Tetragonal Ca3In2 from first principles

This crystal was derived from Sr3Hg2 (P4/mbm) by replacing Sr by Ca, then replacing Hg by In.

We optimised the atoms and lattice with plane-wave PBE, keeping the symmetry. For comparison we relaxed it with the machine-learned potential SevenNet-l3i5 and r2SCAN.

Computing times, on virtual CPUs of a shared Intel Xeon (Granite Rapids) server
Method | k-points | One run
PBE | 4×4×8 | 37 s on 1 CPU
r2SCAN | 4×4×8 | 80 s on 1 CPU
SevenNet-l3i5 | n/a | under 1 s on 1 CPU
One run is the wall time to compute the 10-atom cell from scratch, at fixed geometry with those k-points, plus any analysis of its bands, orbitals and charges, which differs between methods.

A machine-learned potential finds that this structure, once disturbed, distorts and gains at least 10 meV per atom. The density of states is a broadened average over interpolated bands, and can be 20% or more from the value at the Fermi level itself. PBE: This metal's shear constants change too much with the k-mesh or smearing to give.

The crystal is tetragonal (P4/mbm). Its primitive cell in POSCAR format:
Ca3In2
1.0
0 -6.2947 6.2947
0 6.2947 6.2947
-4.0465 0 0
Ca In
6 4
Direct
0.5 0.5 0
0 0 0
0.8287 0.3287 0.5
0.6713 0.8287 0.5
0.1713 0.6713 0.5
0.3287 0.1713 0.5
0.6253 0.1253 0
0.8747 0.6253 0
0.1253 0.3747 0
0.3747 0.8747 0

At 0 K, PBE finds no imaginary vibration at the zone centre, though SevenNet-l3i5 finds it unstable, with imaginary vibration in a supercell of 20 atoms (down to 55i cm⁻¹).

Property | PBE | SevenNet-l3i5 | r2SCAN
Formation energy (eV/atom) | −0.397 | −0.404 | −0.486
Volume per atom (Å³) | 32.07 | 32.08 | 31.68
Bulk modulus (GPa) | 30 | 30 | 32
Density of states at E_F (states/eV per atom) | 0.69 | n/a | 0.62
Highest phonon at Γ (cm⁻¹) | 179 | 157 | 186

It has no band gap in PBE, and the states at the Fermi level are mainly Ca d and In p.